Crystal record: Tl3NbS2Se2 (Fmm2)

The starting structure is that of Tl3VSe4 (I-43m), with half of the Se replaced by S and V replaced by Nb in one ordered arrangement.

How was it computed?
We optimised the atoms and lattice with plane-wave PBEsol in VASP, keeping the symmetry. We then ran the hybrid HSE06@PBE (GPAW) on the result. For comparison we relaxed it with the machine-learned potential PET-MAD-S 1.6.

Computing times, on virtual CPUs of a shared server
Method | k-points | One run
PBEsol (VASP) | 5×5×5 | not given
r2SCAN (VASP) | 5×5×5 | not given
HSE06@PBE (GPAW) | 3×3×3 | 3 min on 2 CPUs
PET-MAD-S 1.6 | n/a | under 1 s on 1 CPU
One run is the wall time to compute the 8-atom cell from scratch, at fixed geometry with those k-points, plus any analysis of its bands, orbitals and charges, which differs between methods.

The HSE06@PBE k-mesh misses a band edge, which was reached by a step of 0.67 eV along the PBEsol bands. Spin-orbit coupling is left out of the properties listed below, though the crystal holds Tl. The formation energy's elemental references include the S8 molecule.

Where are the atoms?
The crystal is orthorhombic (Fmm2). Its primitive cell in extended XYZ format, in Å:
8
Lattice="-4.1146 3.8272 -3.864 -3.5606 -3.8281 -3.864 -7.6752 -0.0009 0" pbc="T T T"
S -10.002 -2.502 -2.612
S -5.349 2.5 -2.612
Se -6.196 -1.377 -1.424
Se -9.154 1.375 -1.424
Nb -7.675 -0.001 -0.098
Tl -3.838 0 -3.562
Tl -7.675 -0.001 -4.027
Tl -11.513 -0.001 -7.426

What is known of its stability?
At 0 K, PET-MAD-S 1.6 finds no imaginary vibration in a supercell of 64 atoms.

What does the calculation predict?
Method | Band gap (eV) | Formation energy (eV/atom) | Volume per atom (Å³) | Bulk modulus (GPa)
PBEsol | 1.52 | −0.569 | 28.38 | n/a
HSE06@PBE | 2.39 | n/a | n/a | n/a
PET-MAD-S 1.6 | n/a | −0.785 | 30.31 | 23

In PBEsol the gap is direct; the valence edge is mainly Se p and Tl s; the conduction edge is mainly Nb d.